Relaxed structures: CaPtAl

In CaPtAl, one Ca atom in 8 was replaced by Na, Sr or Hf. All runs used one cell of 24 atoms, in which the atoms and the lattice relaxed.

CaPtAl (P4/nmm), relaxed in TM (VASP):
{"group": "P4/nmm", "origin": 2, "cell": {"a": 4.198, "c": 7.05}, "sites": [["Al", "2a", 0.25, 0.75, 0], ["Ca", "2c", 0.25, 0.25, 0.35], ["Pt", "2c", 0.25, 0.25, 0.8014]]}

Na substituting for Ca in CaPtAl (P4/nmm), 1 in 8, relaxed in r2SCAN (VASP):
{"group": "I4mm", "cell": {"a": 8.459, "c": 14.018}, "sites": [["Al", "8d", 0, 0.248, 0.0004], ["Al", "8d", 0, 0.2514, 0.5009], ["Ca", "2a", 0, 0, 0.6767], ["Ca", "4b", 0, 0.5, 0.176], ["Ca", "8c", 0.2453, 0.2453, 0.3222], ["Na", "2a", 0, 0, 0.175], ["Pt", "2a", 0, 0, 0.4066], ["Pt", "2a", 0, 0, 0.9012], ["Pt", "4b", 0, 0.5, 0.4018], ["Pt", "8c", 0.2491, 0.2491, 0.5977]]}

Na substituting for Ca in CaPtAl (P4/nmm), 1 in 8, relaxed in PBEsol (VASP):
{"group": "I4mm", "cell": {"a": 8.401, "c": 13.966}, "sites": [["Al", "8d", 0, 0.248, 0.0003], ["Al", "8d", 0, 0.2515, 0.5008], ["Ca", "2a", 0, 0, 0.6767], ["Ca", "4b", 0, 0.5, 0.1763], ["Ca", "8c", 0.2458, 0.2458, 0.3219], ["Na", "2a", 0, 0, 0.177], ["Pt", "2a", 0, 0, 0.405], ["Pt", "2a", 0, 0, 0.8993], ["Pt", "4b", 0, 0.5, 0.4], ["Pt", "8c", 0.249, 0.249, 0.5992]]}

Sr substituting for Ca in CaPtAl (P4/nmm), 1 in 8, relaxed in r2SCAN (VASP):
{"group": "I4mm", "cell": {"a": 8.505, "c": 14.139}, "sites": [["Al", "8d", 0, 0.2517, 0.0001], ["Al", "8d", 0, 0.2526, 0.4985], ["Ca", "2a", 0, 0, 0.6736], ["Ca", "4b", 0, 0.5, 0.1755], ["Ca", "8c", 0.2457, 0.2457, 0.8256], ["Pt", "2a", 0, 0, 0.4066], ["Pt", "2a", 0, 0, 0.9042], ["Pt", "4b", 0, 0.5, 0.4004], ["Pt", "8c", 0.2481, 0.2481, 0.5964], ["Sr", "2a", 0, 0, 0.1818]]}

Sr substituting for Ca in CaPtAl (P4/nmm), 1 in 8, relaxed in PBEsol (VASP):
{"group": "I4mm", "cell": {"a": 8.435, "c": 14.091}, "sites": [["Al", "8d", 0, 0.2515, 0], ["Al", "8d", 0, 0.2524, 0.4986], ["Ca", "2a", 0, 0, 0.6745], ["Ca", "4b", 0, 0.5, 0.1759], ["Ca", "8c", 0.2459, 0.2459, 0.8251], ["Pt", "2a", 0, 0, 0.4045], ["Pt", "2a", 0, 0, 0.9022], ["Pt", "4b", 0, 0.5, 0.3986], ["Pt", "8c", 0.248, 0.248, 0.5983], ["Sr", "2a", 0, 0, 0.1816]]}

Hf substituting for Ca in CaPtAl (P4/nmm), 1 in 8, relaxed in r2SCAN (VASP):
{"group": "I4mm", "cell": {"a": 8.375, "c": 13.912}, "sites": [["Al", "8d", 0, 0.2412, 0.5026], ["Al", "8d", 0, 0.248, 0.9995], ["Ca", "2a", 0, 0, 0.6786], ["Ca", "4b", 0, 0.5, 0.1765], ["Ca", "8c", 0.2444, 0.2444, 0.3228], ["Hf", "2a", 0, 0, 0.1683], ["Pt", "2a", 0, 0, 0.3777], ["Pt", "2a", 0, 0, 0.8979], ["Pt", "4b", 0, 0.5, 0.4057], ["Pt", "8c", 0.2413, 0.2413, 0.1034]]}

Hf substituting for Ca in CaPtAl (P4/nmm), 1 in 8, relaxed in PBEsol (VASP):
{"group": "I4mm", "cell": {"a": 8.312, "c": 13.868}, "sites": [["Al", "8d", 0, 0.242, 0.5025], ["Al", "8d", 0, 0.2481, 0.9992], ["Ca", "2a", 0, 0, 0.6785], ["Ca", "4b", 0, 0.5, 0.1771], ["Ca", "8c", 0.2446, 0.2446, 0.3226], ["Hf", "2a", 0, 0, 0.1703], ["Pt", "2a", 0, 0, 0.3766], ["Pt", "2a", 0, 0, 0.896], ["Pt", "4b", 0, 0.5, 0.4035], ["Pt", "8c", 0.2409, 0.2409, 0.1051]]}
